Relaxed structures: Zr3Fe2Cu

In Zr3Fe2Cu, a fraction x of the Zr atoms was replaced by Ti. Every composition used one cell of 12 atoms with 6 of these sites, and the atoms and the lattice relaxed.

Zr3Fe2Cu (P4/mmm), relaxed in r2SCAN (VASP):
{"group": "P4/mmm", "cell": {"a": 3.152, "c": 9.806}, "sites": [["Cu", "1d", 0.5, 0.5, 0.5], ["Fe", "2h", 0.5, 0.5, 0.1623], ["Zr", "1a", 0, 0, 0], ["Zr", "2g", 0, 0, 0.3241]]}

Zr3Fe2Cu (P4/mmm), relaxed in N12 (VASP):
{"group": "P4/mmm", "cell": {"a": 3.134, "c": 9.752}, "sites": [["Cu", "1d", 0.5, 0.5, 0.5], ["Fe", "2h", 0.5, 0.5, 0.1624], ["Zr", "1a", 0, 0, 0], ["Zr", "2g", 0, 0, 0.3221]]}

Zr3Fe2Cu (P4/mmm), relaxed in LDA (GPAW):
{"group": "P4/mmm", "cell": {"a": 3.091, "c": 9.605}, "sites": [["Cu", "1d", 0.5, 0.5, 0.5], ["Fe", "2h", 0.5, 0.5, 0.162], ["Zr", "1a", 0, 0, 0], ["Zr", "2g", 0, 0, 0.3234]]}

Zr2TiFe2Cu (I4/mmm), relaxed in PBEsol (VASP):
{"group": "I4/mmm", "cell": {"a": 4.331, "c": 19.047}, "sites": [["Cu", "4d", 0, 0.5, 0.25], ["Fe", "8g", 0, 0.5, 0.0851], ["Ti", "4e", 0, 0, 0.1584], ["Zr", "2a", 0, 0, 0], ["Zr", "2b", 0, 0, 0.5], ["Zr", "4e", 0, 0, 0.334]]}

Zr2TiFe2Cu (I4/mmm), relaxed in LDA (GPAW):
{"group": "I4/mmm", "cell": {"a": 4.288, "c": 18.819}, "sites": [["Cu", "4d", 0, 0.5, 0.25], ["Fe", "8g", 0, 0.5, 0.0852], ["Ti", "4e", 0, 0, 0.1585], ["Zr", "2a", 0, 0, 0], ["Zr", "2b", 0, 0, 0.5], ["Zr", "4e", 0, 0, 0.3338]]}

ZrTi2Fe2Cu (I4mm), relaxed in PBEsol (VASP):
{"group": "I4mm", "cell": {"a": 4.219, "c": 18.751}, "sites": [["Cu", "4b", 0, 0.5, 0.2585], ["Fe", "4b", 0, 0.5, 0.0787], ["Fe", "4b", 0, 0.5, 0.4133], ["Ti", "2a", 0, 0, 0.3395], ["Ti", "2a", 0, 0, 0.6597], ["Ti", "2a", 0, 0, 0.8393], ["Ti", "2a", 0, 0, 0.9987], ["Zr", "2a", 0, 0, 0.1637], ["Zr", "2a", 0, 0, 0.4982]]}

ZrTi2Fe2Cu (I4mm), relaxed in N12 (VASP):
{"group": "I4mm", "cell": {"a": 4.232, "c": 18.791}, "sites": [["Cu", "4b", 0, 0.5, 0.2581], ["Fe", "4b", 0, 0.5, 0.0791], ["Fe", "4b", 0, 0.5, 0.4131], ["Ti", "2a", 0, 0, 0.3403], ["Ti", "2a", 0, 0, 0.6588], ["Ti", "2a", 0, 0, 0.8406], ["Ti", "2a", 0, 0, 0.9986], ["Zr", "2a", 0, 0, 0.1628], ["Zr", "2a", 0, 0, 0.4983]]}

ZrTi2Fe2Cu (I4mm), relaxed in LDA (GPAW):
{"group": "I4mm", "cell": {"a": 4.178, "c": 18.531}, "sites": [["Cu", "4b", 0, 0.5, 0.2585], ["Fe", "4b", 0, 0.5, 0.0787], ["Fe", "4b", 0, 0.5, 0.4132], ["Ti", "2a", 0, 0, 0.3393], ["Ti", "2a", 0, 0, 0.66], ["Ti", "2a", 0, 0, 0.8391], ["Ti", "2a", 0, 0, 0.9987], ["Zr", "2a", 0, 0, 0.1639], ["Zr", "2a", 0, 0, 0.4982]]}

ZrTi5Fe4Cu2 (I4/mmm), relaxed in PBEsol (VASP):
{"group": "I4/mmm", "cell": {"a": 4.188, "c": 18.359}, "sites": [["Cu", "4d", 0, 0.5, 0.25], ["Fe", "8g", 0, 0.5, 0.0859], ["Ti", "2a", 0, 0, 0], ["Ti", "4e", 0, 0, 0.1615], ["Ti", "4e", 0, 0, 0.3364], ["Zr", "2b", 0, 0, 0.5]]}

ZrTi5Fe4Cu2 (I4/mmm), relaxed in LDA (GPAW):
{"group": "I4/mmm", "cell": {"a": 4.148, "c": 18.144}, "sites": [["Cu", "4d", 0, 0.5, 0.25], ["Fe", "8g", 0, 0.5, 0.0859], ["Ti", "2a", 0, 0, 0], ["Ti", "4e", 0, 0, 0.1616], ["Ti", "4e", 0, 0, 0.3362], ["Zr", "2b", 0, 0, 0.5]]}

Ti3Fe2Cu (P4/mmm), relaxed in r2SCAN (VASP):
{"group": "P4/mmm", "cell": {"a": 2.938, "c": 9.198}, "sites": [["Cu", "1d", 0.5, 0.5, 0.5], ["Fe", "2h", 0.5, 0.5, 0.1618], ["Ti", "1a", 0, 0, 0], ["Ti", "2g", 0, 0, 0.3208]]}

Ti3Fe2Cu (P4/mmm), relaxed in PBEsol (VASP):
{"group": "P4/mmm", "cell": {"a": 2.91, "c": 9.158}, "sites": [["Cu", "1d", 0.5, 0.5, 0.5], ["Fe", "2h", 0.5, 0.5, 0.1614], ["Ti", "1a", 0, 0, 0], ["Ti", "2g", 0, 0, 0.3197]]}

Ti3Fe2Cu (P4/mmm), relaxed in LDA (GPAW):
{"group": "P4/mmm", "cell": {"a": 2.882, "c": 9.057}, "sites": [["Cu", "1d", 0.5, 0.5, 0.5], ["Fe", "2h", 0.5, 0.5, 0.1616], ["Ti", "1a", 0, 0, 0], ["Ti", "2g", 0, 0, 0.3203]]}
